Computed properties of CeCuHf2N4 (Cmcm)

CeCuHf2N4 was built from LaCuHf2N4 (Cmcm) by replacing La by Y, then replacing Y by Ce.

Structure relaxed by PBEsol in our DFT code. Also run on that structure: the hybrid HSE06 (our DFT code) and r2SCAN (VASP). Relaxed separately: the machine-learned potential PET-OMat-S.

Computing times, on virtual CPUs of a shared AMD EPYC server
Method | k-points | One run
PBEsol (our DFT code) | 10×10×3 | 2.2 min on 4 CPUs
r2SCAN (VASP) | 10×10×3 | not given
HISS (our DFT code) | 6×6×2 | 7.5 min on 16 CPUs
HSE06 (our DFT code) | 10×10×3 | 21 min on 16 CPUs
PET-OMat-S | n/a | under 1 s on 1 CPU
One run is the wall time to compute the 16-atom cell from scratch, at fixed geometry with those k-points, plus any analysis of its bands, orbitals and charges, which differs between methods.

HSE06 tends to make a metal's bands too wide and its moments too large, so a GGA is often nearer to measurement. The density of states is a broadened average over interpolated bands, and can be 20% or more from the value at the Fermi level itself. The spins were started parallel, and another order may lie lower.

Property | Method and value
Formation energy (eV/atom) | PBEsol gives −1.436, PET-OMat-S gives −1.398
Spin moment per atom (μB) | PBEsol gives 0.05, HSE06 gives 0.10, r2SCAN gives 0.07
Volume per atom (Å³) | PBEsol gives 11.97, PET-OMat-S gives 12.31
Bulk modulus (GPa) | PET-OMat-S gives 199
Density of states within 0.4 eV of E_F (states/eV per atom) | PBEsol gives 0.92, HSE06 gives 0.10, r2SCAN gives 0.30

It has no band gap in PBEsol, and the states at the Fermi level are mainly Ce f. It has none in HSE06 either.

At 0 K, PET-OMat-S finds no imaginary vibration in a supercell of 64 atoms.

data_CeCuHf2N4
_symmetry_space_group_name_H-M 'Cmcm'
_symmetry_Int_Tables_number 63
_cell_length_a 3.239
_cell_length_b 10.752
_cell_length_c 11
_cell_angle_alpha 90
_cell_angle_beta 90
_cell_angle_gamma 90
loop_
_atom_site_label
_atom_site_fract_x
_atom_site_fract_y
_atom_site_fract_z
N1 0 0 0
N2 0 0.5495 0.25
N3 0 0.2699 0.1115
Cu1 0 0.1578 0.25
Ce1 0 0.1093 0.75
Hf1 0 0.6313 0.0533